Monoclinic AlInB6N8 from first principles

This crystal was built from AlB3N4 (Pm; itself made from BN by substitution) by replacing 50% of the Al by In in an ordered pattern.

How was it computed?
The geometry is from PBEsol (Quantum ESPRESSO, 50 Ry cutoff) under symmetry constraints. Single-point runs followed with the hybrid HSE06@PBE (GPAW). Values from the machine-learned potential PET-OMat-S follow a separate relaxation.

Computing times, on virtual CPUs of a shared server
Method | k-points | One run
PBEsol (Quantum ESPRESSO) | 6×6×5 | 2.9 min on 4 CPUs
r2SCAN (VASP) | 6×6×5 | not given
HSE06@PBE (GPAW) | 3×3×3 | not given
PET-OMat-S | n/a | under 1 s on 1 CPU
One run is the wall time to compute the 16-atom cell from scratch, at fixed geometry with those k-points, plus any analysis of its bands, orbitals and charges, which differs between methods.

The HSE06@PBE k-mesh misses a band edge, which was reached by a step of 0.35 eV along the PBEsol bands.

What does the calculation predict?
Band gap (eV): PBEsol gives 1.89, HSE06@PBE gives 3.35
Formation energy (eV/atom): PBEsol gives −0.817, PET-OMat-S gives −0.733
Volume per atom (Å³): PBEsol gives 8.11, PET-OMat-S gives 8.32
Bulk modulus (GPa): PET-OMat-S gives 196

In PBEsol the gap is nearly direct in this ordered cell; the valence edge is mainly N p. The tight-binding model GFN1-xTB has no result, as it relaxes the crystal to another structure.

What is known of its stability?
At 0 K, PET-OMat-S finds no imaginary vibration in a supercell of 64 atoms. Its PBEsol energy of mixing from AlB3N4 and InB3N4 in the Pm structure is +17 meV/atom.

Where are the atoms?
Monoclinic, Cm (No. 8), with a = 9.011 Å, b = 5.270 Å, c = 5.503 Å, β = 97.1°
B 2a (0.011, 0, 0.994), 2a (0.515, 0, 0.010), 4b (0.484, 0.249, 0.447), 4b (0.268, 0.250, 0.083)
N 2a (0.344, 0, 0.987), 2a (0.837, 0, 0.950), 2a (0.040, 0, 0.525), 2a (0.556, 0, 0.509), 4b (0.323, 0.257, 0.360), 4b (0.092, 0.248, 0.024)
In 2a (0.262, 0, 0.618)
Al 2a (0.763, 0, 0.567)